Computed properties of Ca3Cu8 (Im-3m)

Ca3Cu8 was modelled from Ca3Au8 (Im-3m; itself made from Ca3Ag8 by substitution) by replacing Au by Cu.

How was it computed?
VASP relaxed the cell in r2SCAN, with PBE PAW potentials (Ca_sv, Cu), a 500 eV cutoff, Gaussian smearing of 0.1 eV. A copy was also relaxed with PBEsol (VASP) and the machine-learned potential MACE-MPA-0.

Computing times, on virtual CPUs of a shared AMD EPYC server
Method | k-points | One run
r2SCAN (VASP) | 4×4×4 | not given
r2SCAN (GPAW) | 4×4×4 | 6.3 min on 8 CPUs
PBEsol (VASP) | 4×4×4 | not given
HSE06 (VASP) | 3×3×3 | not given
MACE-MPA-0 | n/a | under 1 s on 1 CPU
One run is the wall time to compute the 22-atom cell from scratch, at fixed geometry with those k-points, plus any analysis of its bands, orbitals and charges, which differs between methods.

What does the calculation predict?
Property | Method and value
Formation energy (eV/atom) | r2SCAN gives −0.084, PBEsol gives −0.090, MACE-MPA-0 gives −0.119
Volume per atom (Å³) | r2SCAN gives 16.77, PBEsol gives 16.35, MACE-MPA-0 gives 17.32
Bulk modulus (GPa) | MACE-MPA-0 gives 62

It has no band gap in r2SCAN.

What is known of its stability?
At 0 K, MACE-MPA-0 finds no imaginary vibration at the zone centre.

Where are the atoms?
The crystal is cubic (Im-3m). Its primitive cell in POSCAR format:
Ca3Cu8
1.0
-4.5182 4.5182 4.5182
4.5182 -4.5182 4.5182
4.5182 4.5182 -4.5182
Ca Cu
6 16
Direct
0.2848 0.2848 0
0 0.7152 0.7152
0.2848 0 0.2848
0.7152 0 0.7152
0.7152 0.7152 0
0 0.2848 0.2848
0 0.3316 0.6684
0.3368 0.6684 0.6684
0.6684 0.3316 0
0.3316 0.3316 0.6632
0.3316 0.6632 0.3316
0.3316 0.6684 0
0.6684 0 0.3316
0.6684 0.3368 0.6684
0.6684 0.6684 0.3368
0 0 0.5
0.3316 0 0.6684
0 0.6684 0.3316
0.6632 0.3316 0.3316
0.5 0.5 0.5
0.5 0 0
0 0.5 0